Relaxed structures: Na3YBr6

Hydrostatic pressure was applied to Na3YBr6. The atoms and the lattice relaxed at each pressure.

Na3YBr6 (Fm-3m), at 2 GPa, relaxed in r2SCAN (VASP):
{"group": "Fm-3m", "cell": {"a": 10.822}, "sites": [["Br", "24e", 0, 0, 0.2508], ["Na", "4b", 0, 0, 0.5], ["Na", "8c", 0.25, 0.25, 0.25], ["Y", "4a", 0, 0, 0]]}

Na3YBr6 (Fm-3m), at 2 GPa, relaxed in PBEsol (GPAW):
{"group": "Fm-3m", "cell": {"a": 10.743}, "sites": [["Br", "24e", 0, 0, 0.2505], ["Na", "4b", 0, 0, 0.5], ["Na", "8c", 0.25, 0.25, 0.25], ["Y", "4a", 0, 0, 0]]}

Na3YBr6 (Fm-3m), at 4 GPa, relaxed in r2SCAN (VASP):
{"group": "Fm-3m", "cell": {"a": 10.612}, "sites": [["Br", "24e", 0, 0, 0.2525], ["Na", "4b", 0, 0, 0.5], ["Na", "8c", 0.25, 0.25, 0.25], ["Y", "4a", 0, 0, 0]]}

Na3YBr6 (Fm-3m), at 4 GPa, relaxed in PBEsol (GPAW):
{"group": "Fm-3m", "cell": {"a": 10.531}, "sites": [["Br", "24e", 0, 0, 0.2523], ["Na", "4b", 0, 0, 0.5], ["Na", "8c", 0.25, 0.25, 0.25], ["Y", "4a", 0, 0, 0]]}

Na3YBr6 (Fm-3m), at 6 GPa, relaxed in r2SCAN (VASP):
{"group": "Fm-3m", "cell": {"a": 10.446}, "sites": [["Br", "24e", 0, 0, 0.2538], ["Na", "4b", 0, 0, 0.5], ["Na", "8c", 0.25, 0.25, 0.25], ["Y", "4a", 0, 0, 0]]}

Na3YBr6 (Fm-3m), at 6 GPa, relaxed in PBEsol (GPAW):
{"group": "Fm-3m", "cell": {"a": 10.367}, "sites": [["Br", "24e", 0, 0, 0.2535], ["Na", "4b", 0, 0, 0.5], ["Na", "8c", 0.25, 0.25, 0.25], ["Y", "4a", 0, 0, 0]]}
